Relaxed structures: TiCo4Pt

One point defect at a time was put into TiCo4Pt: Co vacancy; Pt vacancy. The perfect cell has 24 atoms. Its lattice was held, and the atoms relaxed.

A neutral Co vacancy in TiCo4Pt (F-43m), 24-atom cell, spin-polarized, relaxed in r2SCAN (doubtful):
{"group": "R3m", "cell": {"a": 9.425, "c": 11.544}, "sites": [["Co", "9b", 0.0814, 0.1627, 0.7822], ["Co", "9b", 0.1649, 0.0824, 0.4688], ["Co", "9b", 0.1671, 0.3342, 0.9578], ["Co", "18c", 0.0007, 0.252, 0.1241], ["Pt", "3a", 0, 0, 0.2487], ["Pt", "9b", 0.1688, 0.3377, 0.5842], ["Ti", "3a", 0, 0, 0.9999], ["Ti", "9b", 0.1668, 0.3335, 0.3344]]}

A neutral Co vacancy in TiCo4Pt (F-43m), 24-atom cell, spin-polarized, relaxed in PBEsol (doubtful):
{"group": "R3m", "cell": {"a": 9.319, "c": 11.414}, "sites": [["Co", "9b", 0.0818, 0.1637, 0.7818], ["Co", "9b", 0.1628, 0.0814, 0.4713], ["Co", "9b", 0.1679, 0.3358, 0.9573], ["Co", "18c", 0.0814, 0.4147, 0.7906], ["Pt", "3a", 0, 0, 0.2466], ["Pt", "9b", 0.1693, 0.3385, 0.5843], ["Ti", "3a", 0, 0, 0.0004], ["Ti", "9b", 0.0039, 0.502, 0.0004]]}

A neutral Co vacancy in TiCo4Pt (F-43m), 24-atom cell, spin-polarized, relaxed in r2SCAN+rVV10 (doubtful):
{"group": "R3m", "cell": {"a": 9.393, "c": 11.504}, "sites": [["Co", "9b", 0.0814, 0.1627, 0.7818], ["Co", "9b", 0.1646, 0.0823, 0.4692], ["Co", "9b", 0.167, 0.334, 0.9578], ["Co", "18c", 0.0007, 0.252, 0.1242], ["Pt", "3a", 0, 0, 0.2489], ["Pt", "9b", 0.1689, 0.3379, 0.5841], ["Ti", "3a", 0, 0, 0.9997], ["Ti", "9b", 0.0001, 0.5001, 0.001]]}

A neutral Pt vacancy in TiCo4Pt (F-43m), 24-atom cell, spin-polarized, relaxed in r2SCAN (doubtful):
{"group": "P-43m", "cell": {"a": 6.665}, "sites": [["Co", "4e", 0.1245, 0.1245, 0.1245], ["Co", "12i", 0.1246, 0.3752, 0.3752], ["Pt", "3d", 0, 0, 0.5], ["Ti", "4e", 0.2497, 0.2497, 0.7503]]}

A neutral Pt vacancy in TiCo4Pt (F-43m), 24-atom cell, spin-polarized, relaxed in PBEsol (doubtful):
{"group": "P-43m", "cell": {"a": 6.59}, "sites": [["Co", "4e", 0.1255, 0.1255, 0.1255], ["Co", "12i", 0.1266, 0.3754, 0.3754], ["Pt", "3d", 0, 0, 0.5], ["Ti", "4e", 0.2496, 0.2496, 0.7504]]}

A neutral Pt vacancy in TiCo4Pt (F-43m), 24-atom cell, spin-polarized, relaxed in r2SCAN+rVV10 (doubtful):
{"group": "P-43m", "cell": {"a": 6.642}, "sites": [["Co", "4e", 0.1246, 0.1246, 0.1246], ["Co", "12i", 0.125, 0.3753, 0.3753], ["Pt", "3d", 0, 0, 0.5], ["Ti", "4e", 0.2498, 0.2498, 0.7502]]}
